Magnetic moments of Gd2Fe17C3 (R-3m)

The starting structure is Materials Project mp-1191346.

VASP relaxed the atoms and the lattice in PBE+U, with PBE PAW potentials (C, Fe_pv, Gd), a 520 eV cutoff, Gaussian smearing of 0.1 eV, U = 6 eV on Gd f and 4×4×4 k-points along the computed cell's own vectors. The spins are collinear and spin–orbit coupling is left out, so no moment has an orbital part. An atom's moment is the part within a sphere round it, so the atoms' moments needn't add up to the cell's. In a test, such moments on V to Ni lay typically 0.2 to 0.4 μB from measured ordered moments. In a test, a search of spin orders like the one below ended with antiparallel spins for three in four known antiferromagnets, and with parallel ones for seven in eight ferromagnets.

Computing times, on virtual CPUs of a shared Intel Xeon server
Method | k-points | Work | Runs | Total CPU time
PBE+U (VASP) | 4×4×4 | 1 cell of 22 atoms, relaxed | 3 | 4.3 h
A total includes any relaxation, mostly from another method's geometry, and further runs for band edges, spin states, other properties or references, whose cells and meshes can differ.

The PBE+U formation energy is against the pure elements, each relaxed by the same method, and has no fitted corrections. In a test on known compounds, such values lay typically 0.05 eV per atom from measured enthalpies, and over 0.18 in one case of ten. It doesn't show whether the crystal is stable against other compounds.

The crystal is trigonal, R-3m (No. 166, hexagonal axes), with a = 8.650 Å, c = 12.494 Å. These and the sites are of the conventional cell, and the computed one has 22 atoms.

Element | Site | Position | Spin moment in PBE+U (μB)
C | 9e | 0, 1/2, 0 | −0.12
Fe | 9d | 0, 1/2, 1/2 | 2.46
Fe | 18f | 0, 0.2840, 0 | 1.80
Fe | 18h | 0.1617, 0.3235, 0.1807 | 2.16
Fe | 6c | 0, 0, 0.0950 | 2.63
Gd | 6c | 0, 0, 0.3447 | −7.01

Property | Method and value
Net spin moment of the 22-atom cell | PBE+U gives 20.36 μB
Formation energy | PBE+U gives −0.067 eV/atom
Volume | PBE+U gives 12.27 Å³ per atom

In PBE+U the state given has antiparallel spins that don't cancel, and no gap or one of under 0.1 eV. Its spins started with sizes of 3 μB on Fe and 7 μB on Gd. The crystal was first relaxed from a start with the spin of Gd opposed to those of the 3d metals, and one other pattern of signs was then tried at that geometry. The first state is the one given. The other had parallel spins, with a net moment of 48.55 μB for this cell, and lay 21 meV per atom of Fe or Gd above it. An order that wasn't tried may lie lower. The relaxation kept the symmetry of the atoms and their starting spins. Any distortions of under 0.02 Å were then averaged out.